Relaxed structures: Fe4AsP

In Fe4AsP, one As atom in 4 was replaced by Ge or Sn. All runs used one cell of 24 atoms, in which the atoms and the lattice relaxed.

Fe4AsP (P4mm), spin-polarized, not the ground state, relaxed in PBE:
{"group": "P4mm", "cell": {"a": 3.578, "c": 5.719}, "sites": [["As", "1b", 0.5, 0.5, 0.7428], ["Fe", "1a", 0, 0, 0.6491], ["Fe", "1b", 0.5, 0.5, 0.3289], ["Fe", "2c", 0, 0.5, 0.0138], ["P", "1a", 0, 0, 0.2515]]}

Ge substituting for As in Fe4AsP (P4mm), 1 in 4, spin-polarized, not the ground state, relaxed in PBE:
{"group": "I4mm", "cell": {"a": 7.062, "c": 11.624}, "sites": [["As", "2a", 0, 0, 0.6295], ["As", "4b", 0, 0.5, 0.1306], ["Fe", "2a", 0, 0, 0.3377], ["Fe", "2a", 0, 0, 0.8315], ["Fe", "4b", 0, 0.5, 0.3315], ["Fe", "8c", 0.2476, 0.2476, 0.1784], ["Fe", "8d", 0, 0.2489, 0.9924], ["Fe", "8d", 0, 0.251, 0.4941], ["Ge", "2a", 0, 0, 0.1347], ["P", "8c", 0.2475, 0.2475, 0.3708]]}

Sn substituting for As in Fe4AsP (P4mm), 1 in 4, spin-polarized, not the ground state, relaxed in PBE:
{"group": "I4mm", "cell": {"a": 7.179, "c": 11.657}, "sites": [["As", "2a", 0, 0, 0.6244], ["As", "4b", 0, 0.5, 0.1288], ["Fe", "2a", 0, 0, 0.3542], ["Fe", "2a", 0, 0, 0.8355], ["Fe", "4b", 0, 0.5, 0.3334], ["Fe", "8c", 0.2373, 0.2373, 0.6772], ["Fe", "8d", 0, 0.2528, 0.4924], ["Fe", "8d", 0, 0.2533, 0.9883], ["P", "8c", 0.2481, 0.2481, 0.3719], ["Sn", "2a", 0, 0, 0.142]]}
